Relaxed structures: SnPb2Ge3

Biaxial strain was applied to SnPb2Ge3 in the (001) plane. Positive strain is tensile. The atoms and the rest of the lattice relaxed, so that the only stress is the imposed one.

SnPb2Ge3 (I-4m2), -0.75% biaxial strain in the (001) plane, relaxed in PBE (VASP):
{"group": "I-4m2", "cell": {"a": 4.463, "c": 19.309}, "sites": [["Ge", "2d", 0, 0.5, 0.75], ["Ge", "4f", 0, 0.5, 0.0797], ["Pb", "4e", 0, 0, 0.335], ["Sn", "2a", 0, 0, 0]]}

SnPb2Ge3 (I-4m2), +0.75% biaxial strain in the (001) plane, relaxed in PBE (VASP):
{"group": "I-4m2", "cell": {"a": 4.531, "c": 19.005}, "sites": [["Ge", "2d", 0, 0.5, 0.75], ["Ge", "4f", 0, 0.5, 0.0797], ["Pb", "4e", 0, 0, 0.335], ["Sn", "2a", 0, 0, 0]]}

SnPb2Ge3 (I-4m2), +1.5% biaxial strain in the (001) plane, relaxed in PBE (VASP):
{"group": "I-4m2", "cell": {"a": 4.565, "c": 18.857}, "sites": [["Ge", "2d", 0, 0.5, 0.75], ["Ge", "4f", 0, 0.5, 0.0797], ["Pb", "4e", 0, 0, 0.3349], ["Sn", "2a", 0, 0, 0]]}

SnPb2Ge3 (I-4m2), +1.5% biaxial strain in the (001) plane, other dimensions held, relaxed in PBE (VASP):
{"group": "I-4m2", "cell": {"a": 4.565, "c": 19.157}, "sites": [["Ge", "2d", 0, 0.5, 0.75], ["Ge", "4f", 0, 0.5, 0.0797], ["Pb", "4e", 0, 0, 0.335], ["Sn", "2a", 0, 0, 0]]}
